Relaxed structures: Cu2BiSb

Biaxial strain was applied to Cu2BiSb in the (0001) plane. Positive strain is tensile. The atoms and the rest of the lattice relaxed, so that the only stress is the imposed one.

Cu2BiSb (P-6m2), -1% biaxial strain in the (0001) plane, relaxed in PBE (Quantum ESPRESSO) (doubtful):
{"group": "P-6m2", "cell": {"a": 4.267, "c": 5.223}, "sites": [["Bi", "1b", 0, 0, 0.5], ["Cu", "2h", "1/3", "2/3", 0.2413], ["Sb", "1e", "2/3", "1/3", 0]]}

Cu2BiSb (P-6m2), -2% biaxial strain in the (0001) plane, relaxed in PBE (Quantum ESPRESSO) (doubtful):
{"group": "P-6m2", "cell": {"a": 4.224, "c": 5.283}, "sites": [["Bi", "1b", 0, 0, 0.5], ["Cu", "2h", "1/3", "2/3", 0.2399], ["Sb", "1e", "2/3", "1/3", 0]]}

Cu2BiSb (P-6m2), -3% biaxial strain in the (0001) plane, relaxed in PBE (Quantum ESPRESSO) (doubtful):
{"group": "P-6m2", "cell": {"a": 4.18, "c": 5.34}, "sites": [["Bi", "1b", 0, 0, 0.5], ["Cu", "2h", "1/3", "2/3", 0.2385], ["Sb", "1e", "2/3", "1/3", 0]]}

Cu2BiSb (P-6m2), -3% biaxial strain in the (0001) plane, other dimensions held, relaxed in PBE (Quantum ESPRESSO) (doubtful):
{"group": "P-6m2", "cell": {"a": 4.18, "c": 5.166}, "sites": [["Bi", "1b", 0, 0, 0.5], ["Cu", "2h", "1/3", "2/3", 0.2414], ["Sb", "1e", "2/3", "1/3", 0]]}
